Relaxed structures: Ta5RhPt4

One point defect at a time was put into Ta5RhPt4: Pt-on-Rh antisite; Pt vacancy (site 2 of 2). The perfect cell has 40 atoms. Its lattice was held, and the atoms relaxed.

Ta5RhPt4 (P4/mmm), relaxed in r2SCAN+D3(BJ)-ATM:
{"group": "P4/mmm", "cell": {"a": 2.806, "c": 20.241}, "sites": [["Pt", "2h", 0.5, 0.5, 0.1009], ["Pt", "2h", 0.5, 0.5, 0.3022], ["Rh", "1d", 0.5, 0.5, 0.5], ["Ta", "1a", 0, 0, 0], ["Ta", "2g", 0, 0, 0.202], ["Ta", "2g", 0, 0, 0.4047]]}

A neutral Pt-on-Rh antisite in Ta5RhPt4 (P4/mmm), 40-atom cell, relaxed in r2SCAN:
{"group": "I4/mmm", "cell": {"a": 5.624, "c": 40.555}, "sites": [["Pt", "2b", 0, 0, 0.5], ["Pt", "4e", 0, 0, 0.0993], ["Pt", "4e", 0, 0, 0.1997], ["Pt", "4e", 0, 0, 0.3003], ["Pt", "4e", 0, 0, 0.4009], ["Pt", "8g", 0, 0.5, 0.0993], ["Pt", "8g", 0, 0.5, 0.1997], ["Rh", "2a", 0, 0, 0], ["Rh", "4c", 0, 0.5, 0], ["Ta", "8f", 0.25, 0.25, 0.25], ["Ta", "16m", 0.2488, 0.2488, 0.0483], ["Ta", "16m", 0.2499, 0.2499, 0.3507]]}

A neutral Pt-on-Rh antisite in Ta5RhPt4 (P4/mmm), 40-atom cell, relaxed in PBEsol:
{"group": "I4/mmm", "cell": {"a": 5.599, "c": 40.31}, "sites": [["Pt", "2b", 0, 0, 0.5], ["Pt", "4e", 0, 0, 0.0993], ["Pt", "4e", 0, 0, 0.1997], ["Pt", "4e", 0, 0, 0.3003], ["Pt", "4e", 0, 0, 0.4009], ["Pt", "8g", 0, 0.5, 0.0993], ["Pt", "8g", 0, 0.5, 0.1997], ["Rh", "2a", 0, 0, 0], ["Rh", "4c", 0, 0.5, 0], ["Ta", "8f", 0.25, 0.25, 0.25], ["Ta", "16m", 0.2488, 0.2488, 0.0483], ["Ta", "16m", 0.2499, 0.2499, 0.3507]]}

A neutral Pt-on-Rh antisite in Ta5RhPt4 (P4/mmm), 40-atom cell, relaxed in r2SCAN+D3(BJ)-ATM:
{"group": "I4/mmm", "cell": {"a": 5.613, "c": 40.483}, "sites": [["Pt", "2b", 0, 0, 0.5], ["Pt", "4e", 0, 0, 0.0993], ["Pt", "4e", 0, 0, 0.1997], ["Pt", "4e", 0, 0, 0.3003], ["Pt", "4e", 0, 0, 0.4009], ["Pt", "8g", 0, 0.5, 0.0993], ["Pt", "8g", 0, 0.5, 0.1997], ["Rh", "2a", 0, 0, 0], ["Rh", "4c", 0, 0.5, 0], ["Ta", "8f", 0.25, 0.25, 0.25], ["Ta", "16m", 0.2488, 0.2488, 0.0483], ["Ta", "16m", 0.2499, 0.2499, 0.3507]]}

A neutral Pt vacancy (site 2 of 2) in Ta5RhPt4 (P4/mmm), 40-atom cell, relaxed in r2SCAN:
{"group": "I4mm", "cell": {"a": 5.624, "c": 40.555}, "sites": [["Pt", "2a", 0, 0, 0.0988], ["Pt", "2a", 0, 0, 0.2003], ["Pt", "2a", 0, 0, 0.3017], ["Pt", "2a", 0, 0, 0.5985], ["Pt", "2a", 0, 0, 0.7], ["Pt", "2a", 0, 0, 0.8015], ["Pt", "2a", 0, 0, 0.9013], ["Pt", "4b", 0, 0.5, 0.0987], ["Pt", "4b", 0, 0.5, 0.1995], ["Pt", "4b", 0, 0.5, 0.3006], ["Pt", "4b", 0, 0.5, 0.4011], ["Rh", "2a", 0, 0, 0.4986], ["Rh", "2a", 0, 0, 0.9989], ["Rh", "4b", 0, 0.5, 0.4996], ["Ta", "8c", 0.2493, 0.2493, 0.9515], ["Ta", "8c", 0.2497, 0.2497, 0.7505], ["Ta", "8c", 0.2498, 0.2498, 0.5472], ["Ta", "8c", 0.2498, 0.2498, 0.649], ["Ta", "8c", 0.2499, 0.2499, 0.8518]]}

A neutral Pt vacancy (site 2 of 2) in Ta5RhPt4 (P4/mmm), 40-atom cell, relaxed in PBEsol:
{"group": "I4mm", "cell": {"a": 5.599, "c": 40.31}, "sites": [["Pt", "2a", 0, 0, 0.0988], ["Pt", "2a", 0, 0, 0.2002], ["Pt", "2a", 0, 0, 0.3016], ["Pt", "2a", 0, 0, 0.5985], ["Pt", "2a", 0, 0, 0.7], ["Pt", "2a", 0, 0, 0.8014], ["Pt", "2a", 0, 0, 0.9012], ["Pt", "4b", 0, 0.5, 0.0987], ["Pt", "4b", 0, 0.5, 0.1996], ["Pt", "4b", 0, 0.5, 0.3008], ["Pt", "4b", 0, 0.5, 0.4011], ["Rh", "2a", 0, 0, 0.4988], ["Rh", "2a", 0, 0, 0.9988], ["Rh", "4b", 0, 0.5, 0.4996], ["Ta", "8c", 0.2495, 0.2495, 0.9514], ["Ta", "8c", 0.2497, 0.2497, 0.7505], ["Ta", "8c", 0.2499, 0.2499, 0.649], ["Ta", "8c", 0.2499, 0.2499, 0.5472], ["Ta", "8c", 0.2499, 0.2499, 0.3518]]}

A neutral Pt vacancy (site 2 of 2) in Ta5RhPt4 (P4/mmm), 40-atom cell, relaxed in r2SCAN+D3(BJ)-ATM:
{"group": "I4mm", "cell": {"a": 5.613, "c": 40.483}, "sites": [["Pt", "2a", 0, 0, 0.0988], ["Pt", "2a", 0, 0, 0.2003], ["Pt", "2a", 0, 0, 0.3017], ["Pt", "2a", 0, 0, 0.5985], ["Pt", "2a", 0, 0, 0.7], ["Pt", "2a", 0, 0, 0.8015], ["Pt", "2a", 0, 0, 0.9013], ["Pt", "4b", 0, 0.5, 0.0987], ["Pt", "4b", 0, 0.5, 0.1995], ["Pt", "4b", 0, 0.5, 0.3007], ["Pt", "4b", 0, 0.5, 0.4011], ["Rh", "2a", 0, 0, 0.4986], ["Rh", "2a", 0, 0, 0.9989], ["Rh", "4b", 0, 0.5, 0.4996], ["Ta", "8c", 0.2494, 0.2494, 0.9515], ["Ta", "8c", 0.2497, 0.2497, 0.7505], ["Ta", "8c", 0.2498, 0.2498, 0.5472], ["Ta", "8c", 0.2498, 0.2498, 0.649], ["Ta", "8c", 0.25, 0.25, 0.3518]]}
